Relaxed structures: CaSb2O6

Biaxial strain was applied to CaSb2O6 in the (0001) plane. Positive strain is tensile. The atoms and the rest of the lattice relaxed, so that the only stress is the imposed one.

CaSb2O6 (P-31m), relaxed in rev-vdW-DF2 (VASP):
{"group": "P-31m", "cell": {"a": 5.302, "c": 4.997}, "sites": [["Ca", "1a", 0, 0, 0], ["O", "6k", 0, 0.3669, 0.2787], ["Sb", "2d", "1/3", "2/3", 0.5]]}

CaSb2O6 (P-31m), -1.5% biaxial strain in the (0001) plane, relaxed in PBEsol (Quantum ESPRESSO):
{"group": "P-31m", "cell": {"a": 5.198, "c": 5.099}, "sites": [["Ca", "1a", 0, 0, 0], ["O", "6k", 0, 0.365, 0.2811], ["Sb", "2d", "1/3", "2/3", 0.5]]}

CaSb2O6 (P-31m), -1.5% biaxial strain in the (0001) plane, relaxed in rev-vdW-DF2 (VASP):
{"group": "P-31m", "cell": {"a": 5.223, "c": 5.077}, "sites": [["Ca", "1a", 0, 0, 0], ["O", "6k", 0, 0.3651, 0.2798], ["Sb", "2d", "1/3", "2/3", 0.5]]}

CaSb2O6 (P-31m), -3% biaxial strain in the (0001) plane, relaxed in PBEsol (Quantum ESPRESSO):
{"group": "P-31m", "cell": {"a": 5.119, "c": 5.18}, "sites": [["Ca", "1a", 0, 0, 0], ["O", "6k", 0, 0.3626, 0.2823], ["Sb", "2d", "1/3", "2/3", 0.5]]}

CaSb2O6 (P-31m), -3% biaxial strain in the (0001) plane, relaxed in rev-vdW-DF2 (VASP):
{"group": "P-31m", "cell": {"a": 5.143, "c": 5.16}, "sites": [["Ca", "1a", 0, 0, 0], ["O", "6k", 0, 0.3627, 0.2811], ["Sb", "2d", "1/3", "2/3", 0.5]]}

CaSb2O6 (P-31m), -4.5% biaxial strain in the (0001) plane, relaxed in PBEsol (Quantum ESPRESSO):
{"group": "P-31m", "cell": {"a": 5.04, "c": 5.264}, "sites": [["Ca", "1a", 0, 0, 0], ["O", "6k", 0, 0.3596, 0.2836], ["Sb", "2d", "1/3", "2/3", 0.5]]}

CaSb2O6 (P-31m), -4.5% biaxial strain in the (0001) plane, relaxed in rev-vdW-DF2 (VASP):
{"group": "P-31m", "cell": {"a": 5.063, "c": 5.246}, "sites": [["Ca", "1a", 0, 0, 0], ["O", "6k", 0, 0.3599, 0.2824], ["Sb", "2d", "1/3", "2/3", 0.5]]}

CaSb2O6 (P-31m), -4.5% biaxial strain in the (0001) plane, other dimensions held, relaxed in PBEsol (Quantum ESPRESSO):
{"group": "P-31m", "cell": {"a": 5.04, "c": 5.02}, "sites": [["Ca", "1a", 0, 0, 0], ["O", "6k", 0, 0.3614, 0.2754], ["Sb", "2d", "1/3", "2/3", 0.5]]}

CaSb2O6 (P-31m), -4.5% biaxial strain in the (0001) plane, other dimensions held, relaxed in rev-vdW-DF2 (VASP):
{"group": "P-31m", "cell": {"a": 5.063, "c": 4.997}, "sites": [["Ca", "1a", 0, 0, 0], ["O", "6k", 0, 0.3617, 0.274], ["Sb", "2d", "1/3", "2/3", 0.5]]}
